Relaxed structures: MgSc2Zr

In MgSc2Zr, one Zr atom in 8 was replaced by Ti, Hf or W. All runs used one cell of 32 atoms, in which the atoms and the lattice relaxed.

MgSc2Zr (P4/mmm), relaxed in PBEsol:
{"group": "P4/mmm", "cell": {"a": 3.219, "c": 8.828}, "sites": [["Mg", "1c", 0.5, 0.5, 0], ["Sc", "2g", 0, 0, 0.2571], ["Zr", "1d", 0.5, 0.5, 0.5]]}

MgSc2Zr (P4/mmm), relaxed in HSE06:
{"group": "P4/mmm", "cell": {"a": 3.295, "c": 8.813}, "sites": [["Mg", "1c", 0.5, 0.5, 0], ["Sc", "2g", 0, 0, 0.2545], ["Zr", "1d", 0.5, 0.5, 0.5]]}

Ti substituting for Zr in MgSc2Zr (P4/mmm), 1 in 8, relaxed in r2SCAN:
{"group": "I4/mmm", "cell": {"a": 9.247, "c": 17.666}, "sites": [["Mg", "4d", 0, 0.5, 0.25], ["Mg", "4e", 0, 0, 0.251], ["Mg", "8f", 0.25, 0.25, 0.25], ["Sc", "16n", 0, 0.2467, 0.1217], ["Sc", "16n", 0, 0.251, 0.3774], ["Ti", "2a", 0, 0, 0], ["Zr", "2b", 0, 0, 0.5], ["Zr", "4c", 0, 0.5, 0], ["Zr", "8h", 0.2475, 0.2475, 0]]}

Ti substituting for Zr in MgSc2Zr (P4/mmm), 1 in 8, relaxed in PBEsol:
{"group": "I4/mmm", "cell": {"a": 9.075, "c": 17.615}, "sites": [["Mg", "4d", 0, 0.5, 0.25], ["Mg", "4e", 0, 0, 0.2507], ["Mg", "8f", 0.25, 0.25, 0.25], ["Sc", "16n", 0, 0.2468, 0.1204], ["Sc", "16n", 0, 0.2508, 0.3786], ["Ti", "2a", 0, 0, 0], ["Zr", "2b", 0, 0, 0.5], ["Zr", "4c", 0, 0.5, 0], ["Zr", "8h", 0.2474, 0.2474, 0]]}

Ti substituting for Zr in MgSc2Zr (P4/mmm), 1 in 8, relaxed in HSE06:
{"group": "I4/mmm", "cell": {"a": 9.281, "c": 17.602}, "sites": [["Mg", "4d", 0, 0.5, 0.25], ["Mg", "4e", 0, 0, 0.251], ["Mg", "8f", 0.25, 0.25, 0.25], ["Sc", "16n", 0, 0.2466, 0.1215], ["Sc", "16n", 0, 0.2511, 0.3776], ["Ti", "2a", 0, 0, 0], ["Zr", "2b", 0, 0, 0.5], ["Zr", "4c", 0, 0.5, 0], ["Zr", "8h", 0.2477, 0.2477, 0]]}

Hf substituting for Zr in MgSc2Zr (P4/mmm), 1 in 8, relaxed in r2SCAN:
{"group": "I4/mmm", "cell": {"a": 9.274, "c": 17.689}, "sites": [["Hf", "2a", 0, 0, 0], ["Mg", "4d", 0, 0.5, 0.25], ["Mg", "4e", 0, 0, 0.2504], ["Mg", "8f", 0.25, 0.25, 0.25], ["Sc", "16n", 0, 0.2491, 0.1228], ["Sc", "16n", 0, 0.2502, 0.3773], ["Zr", "2b", 0, 0, 0.5], ["Zr", "4c", 0, 0.5, 0], ["Zr", "8h", 0.2485, 0.2485, 0]]}

Hf substituting for Zr in MgSc2Zr (P4/mmm), 1 in 8, relaxed in PBEsol:
{"group": "I4/mmm", "cell": {"a": 9.107, "c": 17.616}, "sites": [["Hf", "2a", 0, 0, 0], ["Mg", "4d", 0, 0.5, 0.25], ["Mg", "4e", 0, 0, 0.2502], ["Mg", "8f", 0.25, 0.25, 0.25], ["Sc", "16n", 0, 0.2493, 0.1215], ["Sc", "16n", 0, 0.25, 0.3785], ["Zr", "2b", 0, 0, 0.5], ["Zr", "4c", 0, 0.5, 0], ["Zr", "8h", 0.2486, 0.2486, 0]]}

Hf substituting for Zr in MgSc2Zr (P4/mmm), 1 in 8, relaxed in HSE06:
{"group": "I4/mmm", "cell": {"a": 9.311, "c": 17.631}, "sites": [["Hf", "2a", 0, 0, 0], ["Mg", "4d", 0, 0.5, 0.25], ["Mg", "4e", 0, 0, 0.2504], ["Mg", "8f", 0.25, 0.25, 0.25], ["Sc", "16n", 0, 0.2494, 0.1227], ["Sc", "16n", 0, 0.2502, 0.3774], ["Zr", "2b", 0, 0, 0.5], ["Zr", "4c", 0, 0.5, 0], ["Zr", "8h", 0.2488, 0.2488, 0]]}

W substituting for Zr in MgSc2Zr (P4/mmm), 1 in 8, relaxed in r2SCAN:
{"group": "I4/mmm", "cell": {"a": 9.189, "c": 17.688}, "sites": [["Mg", "4d", 0, 0.5, 0.25], ["Mg", "4e", 0, 0, 0.2529], ["Mg", "8f", 0.25, 0.25, 0.25], ["Sc", "16n", 0, 0.2425, 0.1204], ["Sc", "16n", 0, 0.2521, 0.3776], ["W", "2a", 0, 0, 0], ["Zr", "2b", 0, 0, 0.5], ["Zr", "4c", 0, 0.5, 0], ["Zr", "8h", 0.2444, 0.2444, 0]]}

W substituting for Zr in MgSc2Zr (P4/mmm), 1 in 8, relaxed in PBEsol:
{"group": "I4/mmm", "cell": {"a": 9.036, "c": 17.609}, "sites": [["Mg", "4d", 0, 0.5, 0.25], ["Mg", "4e", 0, 0, 0.2525], ["Mg", "8f", 0.25, 0.25, 0.25], ["Sc", "16n", 0, 0.2429, 0.1191], ["Sc", "16n", 0, 0.2517, 0.3787], ["W", "2a", 0, 0, 0], ["Zr", "2b", 0, 0, 0.5], ["Zr", "4c", 0, 0.5, 0], ["Zr", "8h", 0.2447, 0.2447, 0]]}

W substituting for Zr in MgSc2Zr (P4/mmm), 1 in 8, relaxed in HSE06:
{"group": "I4/mmm", "cell": {"a": 9.224, "c": 17.615}, "sites": [["Mg", "4d", 0, 0.5, 0.25], ["Mg", "4e", 0, 0, 0.2528], ["Mg", "8f", 0.25, 0.25, 0.25], ["Sc", "16n", 0, 0.2427, 0.1201], ["Sc", "16n", 0, 0.2522, 0.3777], ["W", "2a", 0, 0, 0], ["Zr", "2b", 0, 0, 0.5], ["Zr", "4c", 0, 0.5, 0], ["Zr", "8h", 0.2457, 0.2457, 0]]}
